Relaxed structures: C3H12GaN

In C3H12GaN, every Ga atom was replaced by B, Al or In. Each began in the structure of C3H12GaN, and the atoms and the lattice relaxed within its symmetry.

C3H12GaN (R3m), relaxed in rVV10 (our DFT code):
{"group": "R3m", "cell": {"a": 9.068, "c": 6.569}, "sites": [["C", "9b", 0.0893, 0.1786, 0.1974], ["Ga", "3a", 0, 0, 0.8001], ["H", "9b", 0.0904, 0.1808, 0.365], ["H", "9b", 0.1975, 0.0987, 0.7553], ["H", "18c", 0.0235, 0.2445, 0.1419], ["N", "3a", 0, 0, 0.1221]]}

C3H12GaN (R3m), relaxed in SCAN+rVV10 (VASP):
{"group": "R3m", "cell": {"a": 8.991, "c": 6.499}, "sites": [["C", "9b", 0.0892, 0.1783, 0.1967], ["Ga", "3a", 0, 0, 0.803], ["H", "9b", 0.0896, 0.1792, 0.3653], ["H", "9b", 0.1963, 0.0982, 0.7564], ["H", "18c", 0.0231, 0.2445, 0.1413], ["N", "3a", 0, 0, 0.1205]]}

C3H12GaN (R3m), relaxed in HSE06+D3(BJ) (VASP):
{"group": "R3m", "cell": {"a": 9.04, "c": 6.559}, "sites": [["C", "9b", 0.0884, 0.1769, 0.196], ["Ga", "3a", 0, 0, 0.8054], ["H", "9b", 0.0897, 0.1795, 0.3628], ["H", "9b", 0.1961, 0.098, 0.7591], ["H", "18c", 0.0231, 0.2428, 0.1409], ["N", "3a", 0, 0, 0.1219]]}

C3H12BN (R3m), relaxed in rVV10 (our DFT code):
{"group": "R3m", "cell": {"a": 8.809, "c": 5.781}, "sites": [["B", "3a", 0, 0, 0.823], ["C", "9b", 0.092, 0.184, 0.1942], ["H", "9b", 0.0915, 0.1829, 0.3841], ["H", "9b", 0.1531, 0.0766, 0.7614], ["H", "18c", 0.0239, 0.2509, 0.13], ["N", "3a", 0, 0, 0.1042]]}

C3H12BN (R3m), relaxed in r2SCAN+D3(BJ) (our DFT code):
{"group": "R3m", "cell": {"a": 8.823, "c": 5.784}, "sites": [["B", "3a", 0, 0, 0.8256], ["C", "9b", 0.0909, 0.1819, 0.1933], ["H", "9b", 0.0902, 0.1803, 0.3818], ["H", "9b", 0.1522, 0.0761, 0.7645], ["H", "18c", 0.0234, 0.2482, 0.1297], ["N", "3a", 0, 0, 0.1041]]}

C3H12BN (R3m), relaxed in SCAN+rVV10 (VASP):
{"group": "R3m", "cell": {"a": 8.715, "c": 5.739}, "sites": [["B", "3a", 0, 0, 0.8242], ["C", "9b", 0.092, 0.184, 0.1937], ["H", "9b", 0.091, 0.1819, 0.3839], ["H", "9b", 0.1542, 0.0771, 0.7622], ["H", "18c", 0.0234, 0.2512, 0.1299], ["N", "3a", 0, 0, 0.1036]]}

C3H12BN (R3m), relaxed in HSE06+D3(BJ) (VASP):
{"group": "R3m", "cell": {"a": 8.814, "c": 5.74}, "sites": [["B", "3a", 0, 0, 0.8257], ["C", "9b", 0.0907, 0.1814, 0.1934], ["H", "9b", 0.0904, 0.1808, 0.3835], ["H", "9b", 0.1523, 0.0762, 0.7634], ["H", "18c", 0.0232, 0.248, 0.1292], ["N", "3a", 0, 0, 0.1048]]}

C3H12AlN (R3m), relaxed in r2SCAN+D3(BJ) (our DFT code):
{"group": "R3m", "cell": {"a": 9.141, "c": 6.514}, "sites": [["Al", "3a", 0, 0, 0.8127], ["C", "9b", 0.0879, 0.1759, 0.1959], ["H", "9b", 0.0882, 0.1764, 0.3637], ["H", "9b", 0.1969, 0.0985, 0.7566], ["H", "18c", 0.0232, 0.2411, 0.1411], ["N", "3a", 0, 0, 0.1188]]}

C3H12AlN (R3m), relaxed in SCAN+rVV10 (VASP):
{"group": "R3m", "cell": {"a": 9.059, "c": 6.442}, "sites": [["Al", "3a", 0, 0, 0.8109], ["C", "9b", 0.0887, 0.1774, 0.1966], ["H", "9b", 0.0888, 0.1775, 0.3665], ["H", "9b", 0.1984, 0.0992, 0.7534], ["H", "18c", 0.0232, 0.2433, 0.1412], ["N", "3a", 0, 0, 0.1186]]}

C3H12AlN (R3m), relaxed in HSE06+D3(BJ) (VASP):
{"group": "R3m", "cell": {"a": 9.09, "c": 6.501}, "sites": [["Al", "3a", 0, 0, 0.8134], ["C", "9b", 0.0881, 0.1762, 0.1957], ["H", "9b", 0.0891, 0.1782, 0.3638], ["H", "9b", 0.1978, 0.0989, 0.7574], ["H", "18c", 0.0231, 0.2419, 0.1404], ["N", "3a", 0, 0, 0.12]]}

C3H12InN (R3m), relaxed in rVV10 (our DFT code) (doubtful):
{"group": "R3m", "cell": {"a": 8.891, "c": 7.709}, "sites": [["C", "9b", 0.0909, 0.1817, 0.1889], ["H", "9b", 0.0922, 0.1844, 0.332], ["H", "9b", 0.2203, 0.4407, 0.455], ["H", "18c", 0.0239, 0.2495, 0.1424], ["In", "3a", 0, 0, 0.8194], ["N", "3a", 0, 0, 0.125]]}

C3H12InN (R3m), relaxed in r2SCAN+D3(BJ) (our DFT code) (doubtful: it relaxed to a cell whose proportions differ from the given one's by over 8%):
{"group": "R3m", "cell": {"a": 9.336, "c": 6.953}, "sites": [["C", "9b", 0.0858, 0.1715, 0.1974], ["H", "9b", 0.0871, 0.1741, 0.3549], ["H", "9b", 0.2123, 0.1062, 0.7578], ["H", "18c", 0.0226, 0.2356, 0.1458], ["In", "3a", 0, 0, 0.7943], ["N", "3a", 0, 0, 0.1271]]}

C3H12InN (R3m), relaxed in SCAN+rVV10 (VASP) (doubtful: it relaxed to a cell whose proportions differ from the given one's by over 8%):
{"group": "R3m", "cell": {"a": 9.158, "c": 6.966}, "sites": [["C", "9b", 0.0874, 0.1748, 0.1965], ["H", "9b", 0.0883, 0.1766, 0.3541], ["H", "9b", 0.2161, 0.108, 0.7601], ["H", "18c", 0.0229, 0.2404, 0.1453], ["In", "3a", 0, 0, 0.7967], ["N", "3a", 0, 0, 0.1262]]}

C3H12InN (R3m), relaxed in HSE06+D3(BJ) (VASP):
{"group": "R3m", "cell": {"a": 8.833, "c": 7.748}, "sites": [["C", "9b", 0.0904, 0.1807, 0.1874], ["H", "9b", 0.092, 0.1839, 0.3288], ["H", "9b", 0.2211, 0.4422, 0.4599], ["H", "18c", 0.0236, 0.2487, 0.1413], ["In", "3a", 0, 0, 0.8257], ["N", "3a", 0, 0, 0.1248]]}

C3H12AlN (R3m), held on the lattice of C3H12GaN, relaxed in rVV10 (our DFT code):
{"group": "R3m", "cell": {"a": 9.068, "c": 6.569}, "sites": [["Al", "3a", 0, 0, 0.8112], ["C", "9b", 0.0894, 0.1789, 0.1961], ["H", "9b", 0.0898, 0.1797, 0.3635], ["H", "9b", 0.1994, 0.0997, 0.7566], ["H", "18c", 0.0237, 0.2451, 0.1414], ["N", "3a", 0, 0, 0.1189]]}

C3H12AlN (R3m), held on the lattice of C3H12GaN, relaxed in r2SCAN+D3(BJ) (our DFT code):
{"group": "R3m", "cell": {"a": 9.112, "c": 6.519}, "sites": [["Al", "3a", 0, 0, 0.8129], ["C", "9b", 0.0882, 0.1764, 0.1958], ["H", "9b", 0.0884, 0.1768, 0.3634], ["H", "9b", 0.1975, 0.0988, 0.7569], ["H", "18c", 0.0232, 0.2419, 0.1411], ["N", "3a", 0, 0, 0.1186]]}

C3H12AlN (R3m), held on the lattice of C3H12GaN, relaxed in SCAN+rVV10 (VASP):
{"group": "R3m", "cell": {"a": 9.004, "c": 6.465}, "sites": [["Al", "3a", 0, 0, 0.8117], ["C", "9b", 0.0892, 0.1784, 0.1963], ["H", "9b", 0.0891, 0.1782, 0.3655], ["H", "9b", 0.1995, 0.0998, 0.7546], ["H", "18c", 0.0233, 0.2447, 0.1412], ["N", "3a", 0, 0, 0.1183]]}

C3H12AlN (R3m), held on the lattice of C3H12GaN, relaxed in HSE06+D3(BJ) (VASP):
{"group": "R3m", "cell": {"a": 9.044, "c": 6.552}, "sites": [["Al", "3a", 0, 0, 0.8154], ["C", "9b", 0.0885, 0.1771, 0.195], ["H", "9b", 0.0894, 0.1788, 0.3618], ["H", "9b", 0.1988, 0.0994, 0.76], ["H", "18c", 0.0232, 0.2432, 0.1402], ["N", "3a", 0, 0, 0.1197]]}
